Computed properties of Ta2Nb2MoC5 (Imm2)

The starting structure is that of TaC (Fm-3m), with 1/5 of the Ta replaced by Mo and 2/5 of the Ta replaced by Nb in one ordered arrangement.

How was it computed?
We optimised the atoms and lattice with plane-wave PBE in VASP, keeping the symmetry. For comparison we relaxed it with the machine-learned potential PET-OMat-S.

Computing times, on virtual CPUs of a shared server
Method | k-points | One run
PBE (VASP) | 10×10×10 | 2.6 min on 6 CPUs
r2SCAN+rVV10 (VASP) | 10×10×10 | 6.1 min on 8 CPUs
PET-OMat-S | n/a | under 1 s on 1 CPU
One run is the wall time to compute the 10-atom cell from scratch, at fixed geometry with those k-points, plus any analysis of its bands, orbitals and charges, which differs between methods.

A machine-learned potential finds that this structure, once disturbed, distorts and gains at least 6 meV per atom. The density of states is a broadened average over interpolated bands, and can be 20% or more from the value at the Fermi level itself. The formation energy's elemental references include diamond-cubic C.

What does the calculation predict?
Property | PBE | PET-OMat-S
Formation energy (eV/atom) | −0.484 | −0.439
Volume per atom (Å³) | 11.08 | 11.16
Bulk modulus (GPa) | n/a | 301
Density of states at E_F (states/eV per atom) | 0.43 | n/a

It has no band gap in PBE, and the states at the Fermi level are mainly Mo d, Nb d and Ta d.

What is known of its stability?
At 0 K, PET-OMat-S finds it unstable, with imaginary vibration in a supercell of 80 atoms (down to 162i cm⁻¹).

Where are the atoms?
The crystal is orthorhombic (Imm2). Its primitive cell in JSON:
{"lattice_angstrom": [[-3.1517, 0.0, 0.0], [0.0, 4.4571, 0.0], [1.5758, -2.2286, -7.8898]], "species": ["C", "C", "C", "C", "C", "Nb", "Nb", "Mo", "Ta", "Ta"], "fractional": [[0.9997, 0.4997, 0.9995], [0.6013, 0.1013, 0.2027], [0.2004, 0.7004, 0.4008], [0.7999, 0.2999, 0.5998], [0.3987, 0.8987, 0.7975], [0.0005, 0.0005, 0.001], [0.6007, 0.6007, 0.2013], [0.1996, 0.1996, 0.3993], [0.7986, 0.7986, 0.5973], [0.4005, 0.4005, 0.8009]]}